Relaxed structures: SnGe2STe2

In SnGe2STe2, every Ge atom was replaced by Cd, Hg or Pb. Each began in the structure of SnGe2STe2, and the atoms and the lattice relaxed within its symmetry.

SnCd2STe2 (P-3m1), unstable to distortion according to a learned potential, relaxed in PBEsol (VASP):
{"group": "P-3m1", "cell": {"a": 4.169, "c": 10.224}, "sites": [["Cd", "2d", "1/3", "2/3", 0.3613], ["S", "1b", 0, 0, 0.5], ["Sn", "1a", 0, 0, 0], ["Te", "2d", "1/3", "2/3", 0.8133]]}

SnHg2STe2 (P-3m1), unstable to distortion according to a learned potential, relaxed in PBEsol (VASP):
{"group": "P-3m1", "cell": {"a": 4.183, "c": 10.193}, "sites": [["Hg", "2d", "1/3", "2/3", 0.3618], ["S", "1b", 0, 0, 0.5], ["Sn", "1a", 0, 0, 0], ["Te", "2d", "1/3", "2/3", 0.8208]]}

SnCd2STe2 (P-3m1), held on the lattice of SnGe2STe2, relaxed in r2SCAN (VASP):
{"group": "P-3m1", "cell": {"a": 4.177, "c": 10.26}, "sites": [["Cd", "2d", "1/3", "2/3", 0.3607], ["S", "1b", 0, 0, 0.5], ["Sn", "1a", 0, 0, 0], ["Te", "2d", "1/3", "2/3", 0.8136]]}

SnCd2STe2 (P-3m1), held on the lattice of SnGe2STe2, relaxed in PBEsol (VASP):
{"group": "P-3m1", "cell": {"a": 4.125, "c": 10.136}, "sites": [["Cd", "2d", "1/3", "2/3", 0.3616], ["S", "1b", 0, 0, 0.5], ["Sn", "1a", 0, 0, 0], ["Te", "2d", "1/3", "2/3", 0.8133]]}
